Trigonal Ba3SnS4O from first principles

Ba3SnS4O was built from Ba3GeO5 (P-43m) by replacing 80% of the O by S in an ordered pattern, then replacing Ge by Sn.

Structure relaxed by HSE06 in our DFT code. Relaxed separately: r2SCAN (our DFT code) and the machine-learned potential MACE-MPA-0.

Computing times, on virtual CPUs of a shared AMD EPYC server
Method | k-points | One run
HSE06 (our DFT code) | 4×4×4 | 1.7 min on 2 CPUs
r2SCAN (our DFT code) | 4×4×4 | 52 s on 1 CPU
SCAN (GPAW) | 4×4×4 | not given
TASK (VASP) | 4×4×4 | not given
MACE-MPA-0 | n/a | under 1 s on 1 CPU
One run is the wall time to compute the 9-atom cell from scratch, at fixed geometry with those k-points, plus any analysis of its bands, orbitals and charges, which differs between methods.

The formation energy's elemental references include the S8 molecule.

{"space_group": "R3m (No. 160, hexagonal axes)", "abc_angstrom": [9.428, 9.428, 10.705], "angles": [90, 90, 120], "sites": [["S", "3a", 0, 0, 0.5002], ["S", "9b", 0.5285, 0.0571, 0.2796], ["O", "3a", 0, 0, 0.1992], ["Sn", "3a", 0, 0, 0.015], ["Ba", "9b", 0.1512, 0.3025, 0.3156]]}

Ba has 1 O at 2.77 and 5 S at 3.11 to 3.37 Å; Sn has 1 O at 1.97 and 3 S at 2.37 Å.

Property | HSE06 | r2SCAN | MACE-MPA-0
Band gap (eV) | 3.33 | 2.82 | n/a
Formation energy (eV/atom) | −1.820 | −1.932 | −1.700
Volume per atom (Å³) | 30.52 | 30.58 | 30.92
Bulk modulus (GPa) | n/a | n/a | 41
Harmonic-mean electron mass (m_e) | n/a | 0.483 | n/a
Shear modulus (GPa) | n/a | n/a | 11

In HSE06 the gap is indirect. TASK in the program VASP disagrees on the harmonic-mean electron mass, giving 0.926 m_e. The hybrid MN12-SX in the program VASP has no result, as it failed a test of convergence.

At 0 K, HSE06 finds no imaginary vibration at the zone centre, though MACE-MPA-0 finds it unstable, with imaginary vibration in a supercell of 72 atoms (down to 36i cm⁻¹).